Relaxed structures: Hf2ZrTiO8

In Hf2ZrTiO8, every Zr atom was replaced by Ge, Mo or Ta. Each began in the structure of Hf2ZrTiO8, and the atoms and the lattice relaxed within its symmetry.

Hf2GeTiO8 (Pm), relaxed in PBEsol:
{"group": "Pm", "cell": {"a": 5.378, "b": 3.542, "c": 6.976, "beta": 99.82}, "sites": [["Ge", "1a", 0.9973, 0, 0.4539], ["Hf", "1a", 0.9935, 0, 0.9618], ["Hf", "1b", 0.5016, 0.5, 0.2824], ["O", "1a", 0.1314, 0, 0.7105], ["O", "1a", 0.1874, 0, 0.2622], ["O", "1a", 0.6342, 0, 0.7883], ["O", "1a", 0.6792, 0, 0.2656], ["O", "1b", 0.2962, 0.5, 0.9951], ["O", "1b", 0.3912, 0.5, 0.5333], ["O", "1b", 0.816, 0.5, 0.9989], ["O", "1b", 0.8807, 0.5, 0.4561], ["Ti", "1b", 0.4912, 0.5, 0.792]]}

Hf2GeTiO8 (Pm), held on the lattice of Hf2ZrTiO8, relaxed in PBEsol:
{"group": "Pm", "cell": {"a": 5.336, "b": 3.401, "c": 7.575, "beta": 104.46}, "sites": [["Ge", "1a", 0.0214, 0, 0.4575], ["Hf", "1a", 0.0068, 0, 0.9518], ["Hf", "1b", 0.484, 0.5, 0.2961], ["O", "1a", 0.1532, 0, 0.7174], ["O", "1a", 0.1732, 0, 0.26], ["O", "1a", 0.6395, 0, 0.7725], ["O", "1a", 0.67, 0, 0.269], ["O", "1b", 0.3049, 0.5, 0], ["O", "1b", 0.3777, 0.5, 0.5317], ["O", "1b", 0.815, 0.5, 0.9875], ["O", "1b", 0.8805, 0.5, 0.468], ["Ti", "1b", 0.4738, 0.5, 0.7886]]}
